Relaxed structures: Cd3STe2

In Cd3STe2, a fraction x of the Te atoms was replaced by Se. Every composition used one cell of 12 atoms with 4 of these sites, and the atoms and the lattice relaxed.

Cd3STe2 (Cm), relaxed in PBEsol (our DFT code):
{"group": "Cm", "cell": {"a": 7.665, "b": 4.438, "c": 10.876, "beta": 90.11}, "sites": [["Cd", "2a", 0.0002, 0, 0.9999], ["Cd", "2a", 0.1667, 0.5, 0.3556], ["Cd", "2a", 0.3333, 0, 0.6457], ["S", "2a", 0.3333, 0, 0.4142], ["Te", "2a", 0.1667, 0.5, 0.0972], ["Te", "2a", 0.4998, 0.5, 0.7436]]}

Cd3STe2 (Cm), relaxed in TM (VASP):
{"group": "Cm", "cell": {"a": 7.689, "b": 4.452, "c": 10.911, "beta": 90.12}, "sites": [["Cd", "2a", 0.0003, 0, 0.9999], ["Cd", "2a", 0.1664, 0.5, 0.3565], ["Cd", "2a", 0.3334, 0, 0.6454], ["S", "2a", 0.333, 0, 0.413], ["Te", "2a", 0.1669, 0.5, 0.098], ["Te", "2a", 0.4999, 0.5, 0.7435]]}

Cd3STe2 (Cm), relaxed in r2SCAN (our DFT code):
{"group": "Cm", "cell": {"a": 7.747, "b": 4.481, "c": 10.985, "beta": 90.07}, "sites": [["Cd", "2a", 0.0001, 0, 0], ["Cd", "2a", 0.1667, 0.5, 0.3553], ["Cd", "2a", 0.3333, 0, 0.6459], ["S", "2a", 0.3333, 0, 0.4145], ["Te", "2a", 0.1667, 0.5, 0.0972], ["Te", "2a", 0.4999, 0.5, 0.7433]]}

Cd3STe2 (Cm), relaxed in HISS (our DFT code):
{"group": "Cm", "cell": {"a": 7.718, "b": 4.45, "c": 10.949, "beta": 90.05}, "sites": [["Cd", "2a", 0.0001, 0, 0], ["Cd", "2a", 0.1667, 0.5, 0.6461], ["Cd", "2a", 0.3332, 0, 0.3547], ["S", "2a", 0.1666, 0.5, 0.4151], ["Te", "2a", 0.3334, 0, 0.0969], ["Te", "2a", 0.5, 0.5, 0.7435]]}

Cd6S2Te3Se (Cm), relaxed in PBEsol (our DFT code):
{"group": "Cm", "cell": {"a": 22.792, "b": 4.39, "c": 7.577, "beta": 109.26}, "sites": [["Cd", "2a", 0.0014, 0, 0.0038], ["Cd", "2a", 0.1772, 0.5, 0.0089], ["Cd", "2a", 0.1787, 0, 0.5129], ["Cd", "2a", 0.3259, 0, 0.0041], ["Cd", "2a", 0.3267, 0.5, 0.4827], ["Cd", "2a", 0.4917, 0, 0.4888], ["S", "2a", 0.2089, 0, 0.8772], ["S", "2a", 0.2091, 0.5, 0.3736], ["Se", "2a", 0.3695, 0, 0.3713], ["Te", "2a", 0.0474, 0.5, 0.8745], ["Te", "2a", 0.0474, 0, 0.387], ["Te", "2a", 0.3724, 0.5, 0.8713]]}

Cd6S2Te3Se (Cm), relaxed in r2SCAN (our DFT code):
{"group": "Cm", "cell": {"a": 23.013, "b": 4.432, "c": 7.655, "beta": 109.3}, "sites": [["Cd", "2a", 0.0012, 0, 0.0035], ["Cd", "2a", 0.1771, 0.5, 0.0088], ["Cd", "2a", 0.1787, 0, 0.5129], ["Cd", "2a", 0.3259, 0, 0.0045], ["Cd", "2a", 0.3269, 0.5, 0.4825], ["Cd", "2a", 0.4919, 0, 0.4892], ["S", "2a", 0.209, 0, 0.8774], ["S", "2a", 0.2094, 0.5, 0.3737], ["Se", "2a", 0.3695, 0, 0.3713], ["Te", "2a", 0.0473, 0.5, 0.8749], ["Te", "2a", 0.0474, 0, 0.3864], ["Te", "2a", 0.372, 0.5, 0.871]]}

Cd3STeSe (Cm), relaxed in PBEsol (our DFT code):
{"group": "Cm", "cell": {"a": 22.525, "b": 4.343, "c": 7.489, "beta": 109.23}, "sites": [["Cd", "2a", 0.0056, 0.5, 0.4934], ["Cd", "2a", 0.1717, 0, 0.5019], ["Cd", "2a", 0.1782, 0.5, 0.0136], ["Cd", "2a", 0.3254, 0, 0.9804], ["Cd", "2a", 0.3265, 0.5, 0.506], ["Cd", "2a", 0.4948, 0.5, 0.0062], ["S", "2a", 0.2071, 0, 0.8693], ["S", "2a", 0.2077, 0.5, 0.3785], ["Se", "2a", 0.0471, 0, 0.3764], ["Se", "2a", 0.3711, 0.5, 0.8756], ["Te", "2a", 0.0467, 0.5, 0.8836], ["Te", "2a", 0.3745, 0, 0.3713]]}

Cd3STeSe (Cm), relaxed in TM (VASP):
{"group": "Cm", "cell": {"a": 22.598, "b": 4.365, "c": 7.513, "beta": 109.11}, "sites": [["Cd", "2a", 0.006, 0.5, 0.4947], ["Cd", "2a", 0.1717, 0, 0.5012], ["Cd", "2a", 0.1787, 0.5, 0.0148], ["Cd", "2a", 0.3248, 0, 0.9794], ["Cd", "2a", 0.3268, 0.5, 0.5055], ["Cd", "2a", 0.4944, 0.5, 0.0058], ["S", "2a", 0.2063, 0, 0.8684], ["S", "2a", 0.2077, 0.5, 0.379], ["Se", "2a", 0.0473, 0, 0.3764], ["Se", "2a", 0.3708, 0.5, 0.8755], ["Te", "2a", 0.047, 0.5, 0.8851], ["Te", "2a", 0.3748, 0, 0.3705]]}

Cd3STeSe (Cm), relaxed in r2SCAN (our DFT code):
{"group": "Cm", "cell": {"a": 22.732, "b": 4.383, "c": 7.561, "beta": 109.23}, "sites": [["Cd", "2a", 0.0056, 0.5, 0.4936], ["Cd", "2a", 0.1714, 0, 0.5018], ["Cd", "2a", 0.1782, 0.5, 0.0136], ["Cd", "2a", 0.3256, 0, 0.98], ["Cd", "2a", 0.3264, 0.5, 0.5059], ["Cd", "2a", 0.4949, 0.5, 0.0067], ["S", "2a", 0.2074, 0, 0.8694], ["S", "2a", 0.2076, 0.5, 0.3786], ["Se", "2a", 0.047, 0, 0.3766], ["Se", "2a", 0.3711, 0.5, 0.8751], ["Te", "2a", 0.0467, 0.5, 0.8837], ["Te", "2a", 0.3743, 0, 0.371]]}

Cd3STeSe (Cm), relaxed in HISS (our DFT code):
{"group": "Cm", "cell": {"a": 22.673, "b": 4.354, "c": 7.539, "beta": 109.39}, "sites": [["Cd", "2a", 0.0053, 0.5, 0.4936], ["Cd", "2a", 0.1712, 0, 0.5019], ["Cd", "2a", 0.1779, 0.5, 0.0132], ["Cd", "2a", 0.3258, 0, 0.9803], ["Cd", "2a", 0.3264, 0.5, 0.506], ["Cd", "2a", 0.4951, 0.5, 0.0069], ["S", "2a", 0.2077, 0, 0.8698], ["S", "2a", 0.2077, 0.5, 0.3785], ["Se", "2a", 0.0469, 0, 0.3767], ["Se", "2a", 0.3713, 0.5, 0.875], ["Te", "2a", 0.0466, 0.5, 0.8833], ["Te", "2a", 0.3743, 0, 0.371]]}

Cd6S2TeSe3 (Cm), relaxed in PBEsol (our DFT code):
{"group": "Cm", "cell": {"a": 22.282, "b": 4.293, "c": 7.413, "beta": 109.3}, "sites": [["Cd", "2a", 0.1723, 0, 0.5039], ["Cd", "2a", 0.1777, 0.5, 0.0124], ["Cd", "2a", 0.3284, 0, 0.994], ["Cd", "2a", 0.3306, 0.5, 0.4973], ["Cd", "2a", 0.4956, 0.5, 0.0101], ["Cd", "2a", 0.4977, 0, 0.4843], ["S", "2a", 0.2089, 0, 0.873], ["S", "2a", 0.2098, 0.5, 0.379], ["Se", "2a", 0.0458, 0, 0.3811], ["Se", "2a", 0.3713, 0.5, 0.8733], ["Se", "2a", 0.3725, 0, 0.3699], ["Te", "2a", 0.0455, 0.5, 0.8779]]}

Cd6S2TeSe3 (Cm), relaxed in r2SCAN (our DFT code):
{"group": "Cm", "cell": {"a": 22.483, "b": 4.331, "c": 7.483, "beta": 109.32}, "sites": [["Cd", "2a", 0.1721, 0, 0.5038], ["Cd", "2a", 0.1777, 0.5, 0.0124], ["Cd", "2a", 0.3286, 0, 0.9942], ["Cd", "2a", 0.3306, 0.5, 0.4974], ["Cd", "2a", 0.4956, 0.5, 0.0101], ["Cd", "2a", 0.4977, 0, 0.4845], ["S", "2a", 0.2091, 0, 0.8731], ["S", "2a", 0.2099, 0.5, 0.3792], ["Se", "2a", 0.0456, 0, 0.3808], ["Se", "2a", 0.3713, 0.5, 0.8731], ["Se", "2a", 0.3725, 0, 0.3698], ["Te", "2a", 0.0455, 0.5, 0.878]]}

Cd3SSe2 (Cm), relaxed in PBEsol (our DFT code):
{"group": "Cm", "cell": {"a": 7.333, "b": 4.243, "c": 10.393, "beta": 90.08}, "sites": [["Cd", "2a", 0.0001, 0, 0.0007], ["Cd", "2a", 0.1667, 0.5, 0.3435], ["Cd", "2a", 0.3334, 0, 0.6584], ["S", "2a", 0.3333, 0, 0.4157], ["Se", "2a", 0.1666, 0.5, 0.0899], ["Se", "2a", 0.4999, 0.5, 0.7479]]}

Cd3SSe2 (Cm), relaxed in TM (VASP):
{"group": "Cm", "cell": {"a": 7.37, "b": 4.264, "c": 10.446, "beta": 90.09}, "sites": [["Cd", "2a", 0.1667, 0.5, 0.3436], ["Cd", "2a", 0.3334, 0, 0.6584], ["Cd", "2a", 0.5, 0.5, 0.0007], ["S", "2a", 0.3333, 0, 0.4154], ["Se", "2a", 0.1666, 0.5, 0.0902], ["Se", "2a", 0.5, 0.5, 0.7479]]}

Cd3SSe2 (Cm), relaxed in r2SCAN (our DFT code):
{"group": "Cm", "cell": {"a": 7.4, "b": 4.278, "c": 10.483, "beta": 90.06}, "sites": [["Cd", "2a", 0, 0, 0.0007], ["Cd", "2a", 0.1667, 0.5, 0.3432], ["Cd", "2a", 0.3333, 0, 0.6587], ["S", "2a", 0.3333, 0, 0.4159], ["Se", "2a", 0.1667, 0.5, 0.0898], ["Se", "2a", 0.5, 0.5, 0.7479]]}

Cd3SSe2 (Cm), relaxed in HISS (our DFT code):
{"group": "Cm", "cell": {"a": 7.376, "b": 4.253, "c": 10.444, "beta": 90.05}, "sites": [["Cd", "2a", 0.0001, 0, 0.0007], ["Cd", "2a", 0.1667, 0.5, 0.6588], ["Cd", "2a", 0.3333, 0, 0.343], ["S", "2a", 0.1666, 0.5, 0.4161], ["Se", "2a", 0.3333, 0, 0.0896], ["Se", "2a", 0.5, 0.5, 0.7479]]}
